Relaxed structures: GaAlNAs

In GaAlNAs, one As atom in 9 was replaced by P or Sb. All runs used one cell of 36 atoms, in which the atoms and the lattice relaxed.

GaAlNAs (P3m1), relaxed in PBEsol (VASP):
{"group": "P3m1", "cell": {"a": 3.567, "c": 5.984}, "sites": [["Al", "1c", "2/3", "1/3", 0.4451], ["As", "1b", "1/3", "2/3", 0.6344], ["Ga", "1b", "1/3", "2/3", 0.0419], ["N", "1c", "2/3", "1/3", 0.1306]]}

P substituting for As in GaAlNAs (P3m1), 1 in 9, relaxed in PBEsol (VASP):
{"group": "R3m", "cell": {"a": 10.679, "c": 17.893}, "sites": [["Al", "9b", 0.2168, 0.1084, 0.0722], ["Al", "9b", 0.2214, 0.1107, 0.7413], ["Al", "9b", 0.2221, 0.4442, 0.0737], ["As", "3a", 0, 0, 0.3439], ["As", "3a", 0, 0, 0.6772], ["As", "18c", 0.0003, 0.334, 0.3441], ["Ga", "3a", 0, 0, 0.2081], ["Ga", "3a", 0, 0, 0.5414], ["Ga", "3a", 0, 0, 0.8788], ["Ga", "18c", 0.0008, 0.3341, 0.8747], ["N", "9b", 0.2208, 0.1104, 0.1776], ["N", "9b", 0.2211, 0.1106, 0.8464], ["N", "9b", 0.2222, 0.1111, 0.512], ["P", "3a", 0, 0, 0.0118]]}

Sb substituting for As in GaAlNAs (P3m1), 1 in 9, relaxed in PBEsol (VASP):
{"group": "R3m", "cell": {"a": 10.739, "c": 18.112}, "sites": [["Al", "9b", 0.2159, 0.4318, 0.7449], ["Al", "9b", 0.2213, 0.4427, 0.4055], ["Al", "9b", 0.2214, 0.1107, 0.4079], ["As", "3a", 0, 0, 0.3448], ["As", "3a", 0, 0, 0.6779], ["As", "18c", 0.0017, 0.3335, 0.0105], ["Ga", "3a", 0, 0, 0.2087], ["Ga", "3a", 0, 0, 0.5419], ["Ga", "3a", 0, 0, 0.8659], ["Ga", "18c", 0.0003, 0.3354, 0.2084], ["N", "9b", 0.2205, 0.441, 0.848], ["N", "9b", 0.2205, 0.441, 0.5095], ["N", "9b", 0.2222, 0.4444, 0.1788], ["Sb", "3a", 0, 0, 0.0074]]}
